AgMo3 (R-3m)

AgMo3 was derived from Fe (Im-3m) by replacing 75% of the Fe by Mo in an ordered pattern, then replacing Fe by Co, then replacing Co by Ag.

Method
Structure relaxed by PBE in the program VASP. Relaxed separately: the machine-learned potential PET-OMat-S.

Computing times, on virtual CPUs of a shared server
Method | k-points | One run
PBE (VASP) | 9×9×9 | 1.7 min on 4 CPUs
r2SCAN (VASP) | 9×9×9 | 3.8 min on 8 CPUs
PET-OMat-S | n/a | under 1 s on 1 CPU
One run is the wall time to compute the 8-atom cell from scratch, at fixed geometry with those k-points, plus any analysis of its bands, orbitals and charges, which differs between methods.

To within 0.02 Å, the relaxed crystal has the higher symmetry Fm-3m. A machine-learned potential finds that this structure, once disturbed, distorts and gains at least 76 meV per atom. In a test of crystals so near a higher symmetry, about one in twenty had stopped over 1 meV per atom short of its minimum. The density of states is a broadened average over interpolated bands, and can be 20% or more from the value at the Fermi level itself.

Properties
Property | PBE | PET-OMat-S
Formation energy (eV/atom) | 0.575 | 0.567
Volume per atom (Å³) | 16.26 | 16.22
Density of states within 0.4 eV of E_F (states/eV per atom) | 1.17 | n/a

It has no band gap in PBE, and the states at the Fermi level are mainly Mo d.

Stability
At 0 K, local-orbital PBE in the program SIESTA finds no imaginary vibration at the zone centre, though PET-OMat-S finds it unstable against strain. In PBE it is unstable against its elements.

Structure
The crystal is trigonal (R-3m). Its 8-atom cell in extended XYZ format, in Å:
8
Lattice="3.1885 -3.1885 0 0 -3.1885 3.1885 -3.2021 -3.2021 -6.3906" pbc="T T T"
Mo -3.195 -6.384 -3.195
Mo -0.01 -3.199 -0.01
Mo 1.589 -4.788 -1.599
Mo 0 -6.377 0
Mo -0.017 -6.394 -3.206
Mo -1.606 -4.795 -4.795
Ag 1.593 -4.784 1.593
Ag -1.603 -4.791 -1.603